Relaxed structures: MnPt4PdAs

One point defect at a time was put into MnPt4PdAs: Pd vacancy; Pt-on-Pd antisite; Pd interstitial. The perfect cell has 28 atoms. Its lattice was held, and the atoms relaxed.

MnPt4PdAs (P4/mmm), spin-polarized, relaxed in r2SCAN:
{"group": "P4/mmm", "cell": {"a": 3.948, "c": 7.07}, "sites": [["As", "1d", 0.5, 0.5, 0.5], ["Mn", "1a", 0, 0, 0], ["Pd", "1c", 0.5, 0.5, 0], ["Pt", "4i", 0, 0.5, 0.2775]]}

MnPt4PdAs (P4/mmm), spin-polarized, relaxed in r2SCAN+rVV10:
{"group": "P4/mmm", "cell": {"a": 3.934, "c": 7.036}, "sites": [["As", "1d", 0.5, 0.5, 0.5], ["Mn", "1a", 0, 0, 0], ["Pd", "1c", 0.5, 0.5, 0], ["Pt", "4i", 0, 0.5, 0.2774]]}

A neutral Pd vacancy in MnPt4PdAs (P4/mmm), 28-atom cell, spin-polarized, relaxed in r2SCAN:
{"group": "I4/mmm", "cell": {"a": 7.897, "c": 14.14}, "sites": [["As", "4d", 0, 0.5, 0.25], ["As", "4e", 0, 0, 0.2513], ["Mn", "8h", 0.2442, 0.2442, 0.5], ["Pd", "2a", 0, 0, 0], ["Pd", "4c", 0, 0.5, 0], ["Pt", "16n", 0, 0.2478, 0.363], ["Pt", "16n", 0, 0.2506, 0.1383]]}

A neutral Pd vacancy in MnPt4PdAs (P4/mmm), 28-atom cell, spin-polarized, relaxed in PBEsol:
{"group": "I4/mmm", "cell": {"a": 7.858, "c": 13.954}, "sites": [["As", "4d", 0, 0.5, 0.25], ["As", "4e", 0, 0, 0.2518], ["Mn", "8h", 0.2461, 0.2461, 0.5], ["Pd", "2a", 0, 0, 0], ["Pd", "4c", 0, 0.5, 0], ["Pt", "16n", 0, 0.2474, 0.3652], ["Pt", "16n", 0, 0.2506, 0.1377]]}

A neutral Pd vacancy in MnPt4PdAs (P4/mmm), 28-atom cell, spin-polarized, relaxed in r2SCAN+rVV10:
{"group": "I4/mmm", "cell": {"a": 7.869, "c": 14.072}, "sites": [["As", "4d", 0, 0.5, 0.25], ["As", "4e", 0, 0, 0.2487], ["Mn", "8h", 0.2443, 0.2443, 0], ["Pd", "2b", 0, 0, 0.5], ["Pd", "4c", 0, 0.5, 0], ["Pt", "16n", 0, 0.2477, 0.1368], ["Pt", "16n", 0, 0.2506, 0.3617]]}

A neutral Pt-on-Pd antisite in MnPt4PdAs (P4/mmm), 28-atom cell, spin-polarized, relaxed in r2SCAN:
{"group": "I4/mmm", "cell": {"a": 7.897, "c": 14.14}, "sites": [["As", "4d", 0, 0.5, 0.25], ["As", "4e", 0, 0, 0.2491], ["Mn", "8h", 0.25, 0.25, 0], ["Pd", "2a", 0, 0, 0], ["Pd", "4c", 0, 0.5, 0], ["Pt", "2b", 0, 0, 0.5], ["Pt", "16n", 0, 0.25, 0.3612], ["Pt", "16n", 0, 0.25, 0.1387]]}

A neutral Pt-on-Pd antisite in MnPt4PdAs (P4/mmm), 28-atom cell, spin-polarized, relaxed in PBEsol:
{"group": "I4/mmm", "cell": {"a": 7.858, "c": 13.954}, "sites": [["As", "4d", 0, 0.5, 0.25], ["As", "4e", 0, 0, 0.2492], ["Mn", "8h", 0.25, 0.25, 0.5], ["Pd", "2a", 0, 0, 0], ["Pd", "4c", 0, 0.5, 0], ["Pt", "2b", 0, 0, 0.5], ["Pt", "16n", 0, 0.25, 0.1376], ["Pt", "16n", 0, 0.2501, 0.3621]]}

A neutral Pt-on-Pd antisite in MnPt4PdAs (P4/mmm), 28-atom cell, spin-polarized, relaxed in r2SCAN+rVV10:
{"group": "I4/mmm", "cell": {"a": 7.869, "c": 14.072}, "sites": [["As", "4d", 0, 0.5, 0.25], ["As", "4e", 0, 0, 0.2508], ["Mn", "8h", 0.2499, 0.2499, 0.5], ["Pd", "2b", 0, 0, 0.5], ["Pd", "4c", 0, 0.5, 0], ["Pt", "2a", 0, 0, 0], ["Pt", "16n", 0, 0.25, 0.3613], ["Pt", "16n", 0, 0.25, 0.1388]]}

A neutral Pd interstitial in MnPt4PdAs (P4/mmm), 28-atom cell, spin-polarized, relaxed in r2SCAN:
{"group": "I4/mmm", "cell": {"a": 7.897, "c": 14.14}, "sites": [["As", "8h", 0.2458, 0.2458, 0.5], ["Mn", "4d", 0, 0.5, 0.25], ["Mn", "4e", 0, 0, 0.2479], ["Pd", "2a", 0, 0, 0], ["Pd", "8f", 0.25, 0.25, 0.25], ["Pt", "16n", 0, 0.2466, 0.3876], ["Pt", "16n", 0, 0.2614, 0.1161]]}

A neutral Pd interstitial in MnPt4PdAs (P4/mmm), 28-atom cell, spin-polarized, relaxed in PBEsol:
{"group": "I4/mmm", "cell": {"a": 7.858, "c": 13.954}, "sites": [["As", "8h", 0.2471, 0.2471, 0.5], ["Mn", "4d", 0, 0.5, 0.25], ["Mn", "4e", 0, 0, 0.248], ["Pd", "2a", 0, 0, 0], ["Pd", "8f", 0.25, 0.25, 0.25], ["Pt", "16n", 0, 0.2463, 0.3868], ["Pt", "16n", 0, 0.2619, 0.1173]]}

A neutral Pd interstitial in MnPt4PdAs (P4/mmm), 28-atom cell, spin-polarized, relaxed in r2SCAN+rVV10:
{"group": "I4/mmm", "cell": {"a": 7.869, "c": 14.072}, "sites": [["As", "8h", 0.2461, 0.2461, 0.5], ["Mn", "4d", 0, 0.5, 0.25], ["Mn", "4e", 0, 0, 0.2478], ["Pd", "2a", 0, 0, 0], ["Pd", "8f", 0.25, 0.25, 0.25], ["Pt", "16n", 0, 0.2465, 0.3876], ["Pt", "16n", 0, 0.2616, 0.1161]]}
